Relaxed structures: CsUTiTe5

One point defect at a time was put into CsUTiTe5: Te vacancy (4-fold site); Cs vacancy; H interstitial. The perfect cell has 32 atoms. In each cell the atoms and the lattice relaxed.

CsUTiTe5 (Pmma), spin-polarized, relaxed in PBEsol:
{"group": "Pmma", "cell": {"a": 6.055, "b": 8.361, "c": 10.093}, "sites": [["Cs", "2f", 0.25, 0.5, 0.2158], ["Te", "2e", 0.25, 0, 0.2306], ["Te", "4h", 0, 0.244, 0.5], ["Te", "4k", 0.25, 0.2459, 0.8917], ["Ti", "2a", 0, 0, 0], ["U", "2e", 0.25, 0, 0.6749]]}

A neutral Te vacancy (4-fold site) in CsUTiTe5 (Pmma), 32-atom cell, spin-polarized, relaxed in PBEsol:
31
Lattice="-6.0301 8.3246 0.0732 -6.0301 -8.3246 0.0732 -6.1554 0 10.2257" pbc="T T T"
Ti -3.015 0.008 0.037
Ti -9.045 -0.043 0.11
Ti -12.026 -0.008 0.172
Te -4.511 -2.059 1.119
Te -4.53 2.105 1.072
Te -10.515 2.038 1.222
Te -10.548 -2.075 1.264
Cs -7.529 -4.111 2.339
Cs -7.535 4.134 2.3
Te -7.491 -0.089 2.442
Te -1.493 0.028 2.357
U -4.443 0.078 3.213
U -10.599 0 3.454
Te -6.093 1.845 5.149
Te -9.159 6.348 5.12
Te -9.115 -6.263 5.202
Te -12.123 -2.094 5.223
Te -12.123 2.062 5.223
Te -9.1 2.061 5.17
Te -9.056 -1.976 5.253
U -13.647 0 6.992
U -7.742 0.078 7.086
Te -10.693 0.028 7.941
Te -10.725 8.235 7.93
Cs -10.686 4.214 8.033
Cs -10.68 -4.191 8.072
Te -13.697 -2.075 9.181
Te -7.674 -2.059 9.18
Te -13.731 2.038 9.223
Te -7.655 2.105 9.227
Ti -12.219 -0.008 10.273

A neutral Cs vacancy in CsUTiTe5 (Pmma), 32-atom cell, spin-polarized, relaxed in PBEsol:
{"group": "Fmm2", "cell": {"a": 12.062, "b": 16.708, "c": 20.055}, "sites": [["Cs", "4a", 0, 0, 0.5174], ["Cs", "8d", 0.2483, 0, 0.2319], ["Te", "8b", 0.25, 0.25, 0.2409], ["Te", "8c", 0, 0.1254, 0.6792], ["Te", "8c", 0, 0.1286, 0.1778], ["Te", "8c", 0, 0.2466, 0.5089], ["Te", "16e", 0.124, 0.1271, 0.877], ["Te", "16e", 0.1254, 0.1277, 0.3746], ["Te", "16e", 0.2462, 0.1267, 0.0706], ["Ti", "16e", 0.125, 0.2485, 0.6245], ["U", "8b", 0.25, 0.25, 0.4628], ["U", "8c", 0, 0.249, 0.7879]]}

A neutral H interstitial in CsUTiTe5 (Pmma), 32-atom cell, spin-polarized, relaxed in PBEsol:
33
Lattice="-6.0883 8.4703 0.0003 -6.0882 -8.4703 -0.0004 -6.0882 0.0019 10.0818" pbc="T T T"
Ti -9.127 0.06 0.001
Ti -6.094 0.06 0.001
Te -10.708 -1.969 1.12
Te -4.512 -1.968 1.12
Te -10.678 2.1 1.108
Te -4.543 2.101 1.108
Cs -7.61 -3.89 2.16
Cs -7.61 4.156 2.168
H -7.61 -6.621 2.348
Te -7.61 0.06 2.341
Te -1.522 0.18 2.292
U -10.572 0.067 3.331
U -4.649 0.067 3.331
Te -9.133 -6.339 5.021
Te -12.187 -1.986 4.999
Te -12.176 2.131 5.022
Te -9.122 6.485 4.999
Te -9.134 -2.009 5.085
Te -6.087 -2.009 5.085
Te -9.13 2.145 5.074
Te -6.091 2.145 5.074
U -13.699 0.074 6.766
U -7.61 0.071 6.781
Te -16.703 0.064 7.72
Te -10.694 0.064 7.72
Cs -10.657 -4.166 7.92
Cs -10.652 4.305 7.92
Te -13.698 -1.988 8.972
Te -7.61 -1.983 9.005
Te -13.699 2.117 8.986
Te -7.61 2.127 8.986
Ti -12.107 -8.399 9.96
Ti -9.202 0.072 9.961
